Relaxed structures: PtGe

Biaxial strain was applied to PtGe in the (100) plane. Positive strain is tensile. The atoms and the rest of the lattice relaxed, so that the only stress is the imposed one.

PtGe (Pnma), relaxed in vdW-DF2 (VASP):
{"group": "Pnma", "cell": {"a": 6.123, "b": 3.884, "c": 6.443}, "sites": [["Ge", "4c", 0.1957, 0.75, 0.5883], ["Pt", "4c", 0.0132, 0.25, 0.8005]]}

PtGe (Pnma), relaxed in HSE12s+SOC (our DFT code):
{"group": "Pnma", "cell": {"a": 5.748, "b": 3.683, "c": 6.101}, "sites": [["Ge", "4c", 0.1853, 0.75, 0.5873], ["Pt", "4c", 0.0034, 0.25, 0.8083]]}

PtGe (Pnma), -1.5% biaxial strain in the (100) plane, relaxed in r2SCAN (our DFT code):
{"group": "Pnma", "cell": {"a": 5.877, "b": 3.662, "c": 6.023}, "sites": [["Ge", "4c", 0.1864, 0.75, 0.586], ["Pt", "4c", 0.0012, 0.25, 0.8073]]}

PtGe (Pnma), -1.5% biaxial strain in the (100) plane, relaxed in PBEsol (our DFT code):
{"group": "Pnma", "cell": {"a": 5.844, "b": 3.659, "c": 5.978}, "sites": [["Ge", "4c", 0.1849, 0.75, 0.5876], ["Pt", "4c", 0.0026, 0.75, 0.1905]]}

PtGe (Pnma), -1.5% biaxial strain in the (100) plane, relaxed in vdW-DF2 (VASP):
{"group": "Pnma", "cell": {"a": 6.229, "b": 3.826, "c": 6.348}, "sites": [["Ge", "4c", 0.1943, 0.75, 0.5865], ["Pt", "4c", 0.0111, 0.25, 0.8015]]}

PtGe (Pnma), -1.5% biaxial strain in the (100) plane, relaxed in r2SCAN+SOC (our DFT code):
{"group": "Pnma", "cell": {"a": 5.865, "b": 3.668, "c": 6.014}, "sites": [["Ge", "4c", 0.186, 0.75, 0.5865], ["Pt", "4c", 0.0015, 0.25, 0.8076]]}

PtGe (Pnma), -1.5% biaxial strain in the (100) plane, relaxed in HSE12s+SOC (our DFT code):
{"group": "Pnma", "cell": {"a": 5.841, "b": 3.628, "c": 6.01}, "sites": [["Ge", "4c", 0.1849, 0.75, 0.5855], ["Pt", "4c", 0.0016, 0.25, 0.8086]]}

PtGe (Pnma), -0.75% biaxial strain in the (100) plane, relaxed in r2SCAN (our DFT code):
{"group": "Pnma", "cell": {"a": 5.826, "b": 3.69, "c": 6.069}, "sites": [["Ge", "4c", 0.1865, 0.75, 0.5867], ["Pt", "4c", 0.002, 0.25, 0.807]]}

PtGe (Pnma), -0.75% biaxial strain in the (100) plane, relaxed in PBEsol (our DFT code):
{"group": "Pnma", "cell": {"a": 5.79, "b": 3.686, "c": 6.023}, "sites": [["Ge", "4c", 0.1847, 0.75, 0.5883], ["Pt", "4c", 0.0018, 0.75, 0.1907]]}

PtGe (Pnma), -0.75% biaxial strain in the (100) plane, relaxed in vdW-DF2 (VASP):
{"group": "Pnma", "cell": {"a": 6.172, "b": 3.855, "c": 6.397}, "sites": [["Ge", "4c", 0.1949, 0.75, 0.5875], ["Pt", "4c", 0.0121, 0.25, 0.8012]]}

PtGe (Pnma), -0.75% biaxial strain in the (100) plane, relaxed in r2SCAN+SOC (our DFT code):
{"group": "Pnma", "cell": {"a": 5.813, "b": 3.696, "c": 6.059}, "sites": [["Ge", "4c", 0.1861, 0.75, 0.5872], ["Pt", "4c", 0.0022, 0.25, 0.8073]]}

PtGe (Pnma), -0.75% biaxial strain in the (100) plane, relaxed in HSE12s+SOC (our DFT code):
{"group": "Pnma", "cell": {"a": 5.792, "b": 3.655, "c": 6.056}, "sites": [["Ge", "4c", 0.185, 0.75, 0.5864], ["Pt", "4c", 0.0026, 0.25, 0.8086]]}

PtGe (Pnma), +0.75% biaxial strain in the (100) plane, relaxed in r2SCAN (our DFT code):
{"group": "Pnma", "cell": {"a": 5.731, "b": 3.745, "c": 6.16}, "sites": [["Ge", "4c", 0.1871, 0.75, 0.588], ["Pt", "4c", 0.0036, 0.25, 0.8062]]}

PtGe (Pnma), +0.75% biaxial strain in the (100) plane, relaxed in PBEsol (our DFT code):
{"group": "Pnma", "cell": {"a": 5.692, "b": 3.742, "c": 6.114}, "sites": [["Ge", "4c", 0.1847, 0.75, 0.5896], ["Pt", "4c", 0.0001, 0.25, 0.8088]]}

PtGe (Pnma), +0.75% biaxial strain in the (100) plane, relaxed in vdW-DF2 (VASP):
{"group": "Pnma", "cell": {"a": 6.067, "b": 3.914, "c": 6.493}, "sites": [["Ge", "4c", 0.197, 0.75, 0.5894], ["Pt", "4c", 0.0141, 0.25, 0.7998]]}

PtGe (Pnma), +0.75% biaxial strain in the (100) plane, relaxed in r2SCAN+SOC (our DFT code):
{"group": "Pnma", "cell": {"a": 5.719, "b": 3.752, "c": 6.151}, "sites": [["Ge", "4c", 0.1869, 0.75, 0.5886], ["Pt", "4c", 0.0037, 0.25, 0.8063]]}

PtGe (Pnma), +0.75% biaxial strain in the (100) plane, relaxed in HSE12s+SOC (our DFT code):
{"group": "Pnma", "cell": {"a": 5.705, "b": 3.711, "c": 6.148}, "sites": [["Ge", "4c", 0.1856, 0.75, 0.5882], ["Pt", "4c", 0.0043, 0.25, 0.8081]]}

PtGe (Pnma), +1.5% biaxial strain in the (100) plane, relaxed in r2SCAN (our DFT code):
{"group": "Pnma", "cell": {"a": 5.69, "b": 3.773, "c": 6.206}, "sites": [["Ge", "4c", 0.1878, 0.75, 0.5887], ["Pt", "4c", 0.0044, 0.25, 0.8056]]}

PtGe (Pnma), +1.5% biaxial strain in the (100) plane, relaxed in PBEsol (our DFT code):
{"group": "Pnma", "cell": {"a": 5.649, "b": 3.77, "c": 6.16}, "sites": [["Ge", "4c", 0.1851, 0.75, 0.5903], ["Pt", "4c", 0.001, 0.25, 0.8084]]}

PtGe (Pnma), +1.5% biaxial strain in the (100) plane, relaxed in vdW-DF2 (VASP):
{"group": "Pnma", "cell": {"a": 6.016, "b": 3.943, "c": 6.542}, "sites": [["Ge", "4c", 0.1988, 0.75, 0.5902], ["Pt", "4c", 0.0147, 0.25, 0.7985]]}

PtGe (Pnma), +1.5% biaxial strain in the (100) plane, relaxed in r2SCAN+SOC (our DFT code):
{"group": "Pnma", "cell": {"a": 5.676, "b": 3.78, "c": 6.197}, "sites": [["Ge", "4c", 0.1876, 0.75, 0.5892], ["Pt", "4c", 0.0045, 0.25, 0.8056]]}

PtGe (Pnma), +1.5% biaxial strain in the (100) plane, relaxed in HSE06 (our DFT code):
{"group": "Pnma", "cell": {"a": 5.677, "b": 3.747, "c": 6.211}, "sites": [["Ge", "4c", 0.1863, 0.75, 0.5892], ["Pt", "4c", 0.0049, 0.25, 0.8081]]}

PtGe (Pnma), +1.5% biaxial strain in the (100) plane, relaxed in HSE12s+SOC (our DFT code):
{"group": "Pnma", "cell": {"a": 5.666, "b": 3.738, "c": 6.193}, "sites": [["Ge", "4c", 0.1862, 0.75, 0.589], ["Pt", "4c", 0.0052, 0.25, 0.8079]]}

PtGe (Pnma), +1.5% biaxial strain in the (100) plane, other dimensions held, relaxed in r2SCAN (our DFT code):
{"group": "Pnma", "cell": {"a": 5.776, "b": 3.773, "c": 6.206}, "sites": [["Ge", "4c", 0.1888, 0.75, 0.5883], ["Pt", "4c", 0.0064, 0.25, 0.8051]]}

PtGe (Pnma), +1.5% biaxial strain in the (100) plane, other dimensions held, relaxed in PBEsol (our DFT code):
{"group": "Pnma", "cell": {"a": 5.739, "b": 3.77, "c": 6.16}, "sites": [["Ge", "4c", 0.1865, 0.75, 0.5898], ["Pt", "4c", 0.0025, 0.25, 0.8077]]}

PtGe (Pnma), +1.5% biaxial strain in the (100) plane, other dimensions held, relaxed in vdW-DF2 (VASP):
{"group": "Pnma", "cell": {"a": 6.122, "b": 3.943, "c": 6.542}, "sites": [["Ge", "4c", 0.1988, 0.75, 0.59], ["Pt", "4c", 0.0189, 0.25, 0.7985]]}

PtGe (Pnma), +1.5% biaxial strain in the (100) plane, other dimensions held, relaxed in r2SCAN+SOC (our DFT code):
{"group": "Pnma", "cell": {"a": 5.764, "b": 3.78, "c": 6.197}, "sites": [["Ge", "4c", 0.1886, 0.75, 0.5888], ["Pt", "4c", 0.0064, 0.25, 0.8052]]}

PtGe (Pnma), +1.5% biaxial strain in the (100) plane, other dimensions held, relaxed in HSE12s+SOC (our DFT code):
{"group": "Pnma", "cell": {"a": 5.748, "b": 3.738, "c": 6.193}, "sites": [["Ge", "4c", 0.1872, 0.75, 0.5886], ["Pt", "4c", 0.0069, 0.25, 0.8073]]}
